Crystal record: Mg2NiAu (Fm-3m)

This crystal was modelled from Mg2NiCu (Fm-3m) by replacing Cu by Au.

How was it computed?
Our DFT code relaxed the cell in r2SCAN, with our DFT code's soft PAW datasets, plane waves to 500 eV, Gaussian smearing of 0.1 eV. A copy was also relaxed with the hybrid HSE06 (our DFT code).

Computing times, on virtual CPUs of a shared AMD EPYC server
Method | k-points | One run
r2SCAN (our DFT code) | 11×11×11 | 27 s on 1 CPU
MS2 (VASP) | 11×11×11 | not given
HSE06 (our DFT code) | 9×9×9 | 54 s on 4 CPUs
One run is the wall time to compute the 4-atom cell from scratch, at fixed geometry with those k-points, plus any analysis of its bands, orbitals and charges, which differs between methods.

The properties listed below are for a state with no moment on Ni. The plasma energy is the unscreened one, from the bands' slopes on the Fermi surface, which was sampled on a fine grid of its own, and not on the k-mesh. It is not the plasmon's energy, which is shifted by transitions between bands. Among metals that have been measured, Drude fits to optical data mostly come within 10% of such values for simple and noble metals. They are up to about 40% lower for transition metals and their compounds, and lower still for strongly correlated ones. Spin-orbit coupling can matter with Au: in tests on metals with 5d elements, it lowered the plasma energy by 5% typically and 17% at most. The resistivity is only the part that phonons cause in a perfect, ordered crystal, by the Boltzmann equation with harmonic phonons and no thermal expansion. In tests, half of 74 compounds measured 1.1 to 2 times r2SCAN's value, or 1.2 to 2.1 times PBEsol's, in part from their defects. A quarter measured more, carbides often several times as much, and a few about a third less than was computed. Spin-orbit coupling is left out, and can matter with Au: in tests with Ta, W, Re, Ir and Pt, leaving it out put the resistivity 4 to 36% low. HSE06 tends to make a metal's bands too wide and its moments too large, so a GGA is often nearer to measurement.

Where are the atoms?
The crystal is cubic (Fm-3m). Its primitive cell in POSCAR format:
Mg2NiAu
1.0
0 3.1467 3.1467
3.1467 0 3.1467
3.1467 3.1467 0
Mg Ni Au
2 1 1
Direct
0.25 0.25 0.25
0.75 0.75 0.75
0 0 0
0.5 0.5 0.5

What is known of its stability?
At 0 K, r2SCAN finds no imaginary vibration in a supercell of 256 atoms.

What does the calculation predict?
Property | Method and value
Formation energy (eV/atom) | r2SCAN gives −0.333, HSE06 gives −0.356
Volume per atom (Å³) | r2SCAN gives 15.58, HSE06 gives 15.74
Resistivity from phonons at 300 K (mean over directions), in μΩ cm | r2SCAN gives 6.22
Drude plasma energy (mean over directions), in eV | r2SCAN gives 7.32

It has no band gap in r2SCAN. It has none in HSE06 either. The force field EAM disagrees on the volume per atom, giving 18.04 Å³.